Computed properties of Cu9NTe3 (Pm-3m)

This crystal was derived from Li9NS3 (Pm-3m) by replacing S by Te, then replacing Li by Cu.

Method
The geometry is from PBEsol (VASP, 520 eV cutoff) under symmetry constraints. Values from the machine-learned potential PET-MAD-S 1.6 and r2SCAN (VASP) follow a separate relaxation.

Computing times, on virtual CPUs of a shared Intel Xeon server
Method | k-points | One run
PBEsol (VASP) | 5×5×5 | 2.8 min on 1 CPU
r2SCAN (VASP) | 5×5×5 | 3.6 min on 4 CPUs
HSE06 (VASP) | 3×3×3 | 5.1 min on 16 CPUs
PET-MAD-S 1.6 | n/a | under 1 s on 1 CPU
One run is the wall time to compute the 13-atom cell from scratch, at fixed geometry with those k-points, plus any analysis of its bands, orbitals and charges, which differs between methods.

A machine-learned potential finds that this structure, once disturbed, distorts and gains at least 110 meV per atom. The density of states is a broadened average over interpolated bands, and can be 20% or more from the value at the Fermi level itself.

Structure
The crystal is cubic, Pm-3m (No. 221), with a = 5.842 Å. Its sites are Cu 1a (0, 0, 0), 8g (0.287, 0.287, 0.287); N 1b (1/2, 1/2, 1/2); Te 3d (0, 0, 1/2).

Properties
Property | Method and value
Formation energy (eV/atom) | PBEsol gives 0.290, PET-MAD-S 1.6 gives 0.290
Volume per atom (Å³) | PBEsol gives 15.34, PET-MAD-S 1.6 gives 15.76, r2SCAN gives 15.80
Bulk modulus (GPa) | PBEsol gives 102, PET-MAD-S 1.6 gives 89, r2SCAN gives 89
Density of states within 0.4 eV of E_F (states/eV per atom) | PBEsol gives 0.27, r2SCAN gives 0.23
Shear modulus (GPa) | PBEsol gives 14, PET-MAD-S 1.6 gives 12, r2SCAN gives 12
Debye temperature from elasticity (K) | PBEsol gives 178, PET-MAD-S 1.6 gives 167, r2SCAN gives 168

It has no band gap in PBEsol, and the states at the Fermi level are mainly Cu d and Te p.

Stability
At 0 K, PET-MAD-S 1.6 finds it unstable, with imaginary vibration at the zone centre (down to 70i cm⁻¹). In PBEsol it is unstable against its elements.